Cubic Co6PtPd from first principles

Co6PtPd was modelled from Fe6PtPd (Fm-3m; itself made from Fe3Pd by substitution) by replacing Fe by Co.

How was it computed?
Quantum ESPRESSO relaxed the cell in PBEsol, with GBRV 1.5 ultrasoft PBEsol pseudopotentials, cutoffs of 45 Ry for the orbitals and 360 Ry for the density, and Gaussian smearing of 0.1 eV. That geometry also served for v2-sregTM (VASP). A copy was also relaxed with the machine-learned potential PET-OMat-S and r2SCAN (GPAW).

Computing times, on virtual CPUs of a shared Intel Xeon server
Method | k-points | One run
PBEsol (Quantum ESPRESSO) | 8×8×8 | 93 s on 8 CPUs
v2-sregTM (VASP) | 8×8×8 | not given
r2SCAN (GPAW) | 8×8×8 | not given
PET-OMat-S | n/a | under 1 s on 1 CPU
PBEsol+DMFT (w2dynamics) | 14×14×14 | not given
One run is the wall time to compute the 8-atom cell from scratch, at fixed geometry with those k-points, plus any analysis of its bands, orbitals and charges, which differs between methods. DMFT's k-points and times are for primitive cells, which can have fewer atoms, and one run covers its bands and all the iterations of its loop.

v2-sregTM is a simplified and regularised form of Tao and Mo's meta-GGA. The density of states is a broadened average over interpolated bands, and can be 20% or more from the value at the Fermi level itself. The spins were started parallel, and another order may lie lower.

Where are the atoms?
Cubic, Fm-3m (No. 225), with a = 7.196 Å
Co 24d (0, 1/4, 1/4)
Pd 4a (0, 0, 0)
Pt 4b (0, 0, 1/2)

What does the calculation predict?
Property | Method and value
Spin moment per atom (μB) | PBEsol gives 1.39, v2-sregTM gives 1.42, r2SCAN gives 1.59
Volume per atom (Å³) | PBEsol gives 11.64, PET-OMat-S gives 12.16, r2SCAN gives 12.23
Bulk modulus (GPa) | PET-OMat-S gives 156
Density of states at E_F (states/eV per atom) | PBEsol gives 1.13, v2-sregTM gives 0.92, r2SCAN gives 0.66

It has no band gap in PBEsol, and the states at the Fermi level are mainly Co d. The hybrid HSE06 in the program VASP has no result, as it failed a test of convergence. Dynamical mean-field theory (PBEsol+DMFT in w2dynamics; U = 7.3 eV and J = 0.88 eV on Co d; U = 5.1 eV and J = 0.7 eV on Pd d) describes the paramagnet at 600 K. Such results depend on U and J. The paramagnet is a metal whose quasiparticles are damped, so its mass enhancement is rough. It has a mass enhancement of 2.7 and unscreened d moments of up to 1.0 μB.

What is known of its stability?
At 0 K, PET-OMat-S finds no imaginary vibration in a supercell of 64 atoms.